Relaxed structures: ZnSiSb2

The amount of Ga in ZnSiSb2 was varied, by putting it in place of one Si atom in cells of 36 and 16 atoms. In each cell the atoms and the lattice relaxed.

Ga substituting for Si in ZnSiSb2 (P3m1), 11.1% Ga, relaxed in PBE (VASP):
{"group": "R3m", "cell": {"a": 12.928, "c": 21.387}, "sites": [["Ga", "3a", 0, 0, 0.8246], ["Sb", "3a", 0, 0, 0.038], ["Sb", "3a", 0, 0, 0.3727], ["Sb", "3a", 0, 0, 0.702], ["Sb", "9b", 0.2205, 0.441, 0.5451], ["Sb", "9b", 0.2215, 0.443, 0.2109], ["Sb", "9b", 0.2221, 0.4441, 0.8777], ["Sb", "18c", 0.0004, 0.3336, 0.3732], ["Si", "3a", 0, 0, 0.1593], ["Si", "3a", 0, 0, 0.4937], ["Si", "18c", 0.0008, 0.3351, 0.1606], ["Zn", "9b", 0.2213, 0.4427, 0.6726], ["Zn", "9b", 0.2221, 0.4441, 0.0067], ["Zn", "9b", 0.2222, 0.4444, 0.3391]]}

Ga substituting for Si in ZnSiSb2 (P3m1), 25% Ga, relaxed in PBE (VASP):
16
Lattice="-7.1748 -3.715 -2.1525 -7.1748 3.7216 2.141 -0.007 7.4424 -4.3035" pbc="T T T"
Sb -11.723 4.962 -4.298
Zn -7.262 4.973 -4.293
Sb -4.548 4.956 -4.294
Si -3.485 7.422 -4.268
Sb -0.883 7.437 -4.295
Zn -7.261 1.248 -2.162
Sb -4.524 1.246 -2.158
Sb -11.76 1.252 -2.168
Si -10.66 3.698 -2.193
Sb -8.07 3.717 -2.168
Sb -0.896 3.735 -2.15
Zn -7.262 8.668 -2.16
Si -3.485 3.766 -2.147
Ga -10.574 0.012 -0.021
Sb -7.962 0.009 -0.016
Zn -7.327 4.971 -0.022
